Monoclinic Li5Mn2Ni5O12 from first principles

The starting structure is Materials Project mp-771232.

Method
VASP relaxed the atoms and the lattice in PBE+U, with PBE PAW potentials (Li_sv, O, Mn_pv, Ni_pv), a 520 eV cutoff, Gaussian smearing of 0.05 eV, U = 3.9 eV on Mn d, U = 6.2 eV on Ni d and 5×5×3 k-points along the computed cell's own vectors. r2SCAN was run once at that geometry, with no U, from the same starting spins. The spins are collinear and spin–orbit coupling is left out, so no moment has an orbital part. An atom's moment is the part within a sphere round it, so the atoms' moments needn't add up to the cell's. In a test, such moments on V to Ni lay typically 0.2 to 0.4 μB from measured ordered moments. In a test, a search of spin orders like the one below ended with antiparallel spins for three in four known antiferromagnets, and with parallel ones for seven in eight ferromagnets.

Computing times, on virtual CPUs of a shared Intel Xeon server
Method | k-points | Work | Runs | Total CPU time
PBE+U (VASP) | 5×5×3 | 1 cell of 24 atoms, relaxed | 12 | 7.8 h
r2SCAN (VASP) | 5×5×3 | 1 cell of 24 atoms, fixed geometry | 1 | 94 min
A total includes any relaxation, mostly from another method's geometry, and further runs for band edges, spin states, other properties or references, whose cells and meshes can differ.

In a metal, r2SCAN tends to overstate moments. The PBE+U formation energy is against the pure elements, each relaxed by the same method but with no U on Mn or Ni. It includes the fitted corrections of Wang et al. (2021) that the Materials Project uses: −0.687 eV for each O, −1.668 eV for each Mn and −2.541 eV for each Ni. In a test on known compounds, such values lay typically 0.05 eV per atom from measured enthalpies, and over 0.18 in one case of ten. It doesn't show whether the crystal is stable against other compounds.

Structure
The crystal is monoclinic (C2). Its 24-atom cell in POSCAR format:
Li5Mn2Ni5O12
1.0
2.5235 -4.4161 0.0151
2.5235 4.4161 0.0151
-1.7486 0 9.5496
Li O Mn Ni
5 12 2 5
Direct
0.158 0.3311 0.2568
0.334 0.1596 0.7456
0.6689 0.842 0.7432
0.8404 0.666 0.2544
0.913 0.087 0.5
0.977 0.7827 0.6213
0.2173 0.023 0.3787
0.1118 0.6064 0.1168
0.3936 0.8882 0.8832
0.2954 0.4866 0.6168
0.5134 0.7046 0.3832
0.4807 0.2825 0.1179
0.7175 0.5193 0.8821
0.602 0.1223 0.6142
0.8777 0.398 0.3858
0.7883 0.9757 0.1195
0.0243 0.2117 0.8805
0.2459 0.7541 0.5
0.7524 0.2476 0
0.0852 0.9148 0
0.9995 0.4942 0.7455
0.5058 0.0005 0.2545
0.4201 0.5799 0
0.578 0.422 0.5

Spin moments in μB, in the same order of atoms:
PBE+U: 0.00 0.00 0.00 0.00 0.00 0.00 0.00 0.05 0.05 −0.08 −0.08 0.03 0.03 −0.06 −0.06 0.02 0.02 3.19 3.20 1.76 1.73 1.73 1.76 1.58
r2SCAN: 0.00 0.00 0.00 0.00 0.00 0.11 0.11 0.15 0.15 0.00 0.00 0.11 0.11 0.06 0.06 0.10 0.10 2.97 2.98 1.62 1.56 1.56 1.63 1.32

Results
Net spin moment of the 24-atom cell: PBE+U gives 15.00 μB, r2SCAN gives 15.00 μB
Formation energy: PBE+U gives −1.747 eV/atom
Volume: PBE+U gives 8.88 Å³ per atom

In PBE+U the state given has parallel spins, and no gap or one of under 0.1 eV. Its spins started with sizes of 5 μB on Mn and 1 μB on Ni. The crystal was first relaxed from a start with parallel spins, and two other patterns of signs were then tried at that geometry. The first state is the one given. The nearest other had antiparallel spins that don't cancel, with a net moment of 1.00 μB for this cell, and lay 23 meV per atom of Mn or Ni above it. An order that wasn't tried may lie lower. The relaxation kept the symmetry of the atoms and their starting spins. Any distortions of under 0.02 Å were then averaged out.